PbC3 (P-4m2)

This crystal was derived from GeC3 (P-4m2; itself made from C by substitution) by replacing Ge by Pb.

How was it computed?
The geometry is from PBE (VASP, 520 eV cutoff) under symmetry constraints. Values from the machine-learned potential PET-OMAD-S, SCAN (VASP) and PBEsol (GPAW) follow a separate relaxation.

Computing times, on virtual CPUs of a shared server
Method | k-points | One run
PBE (VASP) | 12×12×8 | not given
PBEsol (GPAW) | 12×12×8 | 53 s on 2 CPUs
SCAN (VASP) | 12×12×8 | not given
PET-OMAD-S | n/a | under 1 s on 1 CPU
One run is the wall time to compute the 4-atom cell from scratch, at fixed geometry with those k-points, plus any analysis of its bands, orbitals and charges, which differs between methods.

The cell's proportions changed by 62% as it relaxed. A machine-learned potential finds that this structure, once disturbed, distorts and gains at least 940 meV per atom. The density of states is a broadened average over interpolated bands, and can be 20% or more from the value at the Fermi level itself. The formation energy's elemental references include diamond-cubic C. The Fermi velocity is from interpolated bands, which at times puts it 10 to 20% too low.

Where are the atoms?
The crystal is tetragonal (P-4m2). Its primitive cell in extended XYZ format, in Å:
4
Lattice="2.733 0 0 0 2.733 0 0 0 6.5824" pbc="T T T"
C 1.367 0 4.08
C 0 1.367 2.502
C 0 0 3.291
Pb 1.367 1.367 0

What does the calculation predict?
Property | Method and value
Formation energy (eV/atom) | PBE gives 1.597, PET-OMAD-S gives 1.625, SCAN gives 1.630, PBEsol gives 1.609
Volume per atom (Å³) | PBE gives 12.29, PET-OMAD-S gives 11.71, SCAN gives 12.05, PBEsol gives 11.81
Density of states at E_F (states/eV per atom) | PBE gives 0.38, SCAN gives 0.31, PBEsol gives 0.37
Highest phonon at Γ (cm⁻¹) | PBE gives 831, PET-OMAD-S gives 891
Mean Fermi velocity (10⁵ m/s) | PBE gives 6.5, SCAN gives 7.4, PBEsol gives 6.6

It has no band gap in PBE, and the states at the Fermi level are mainly C p and Pb p.

What is known of its stability?
At 0 K, PBE finds a vibration that is very soft or unstable. In PBE it is unstable against its elements.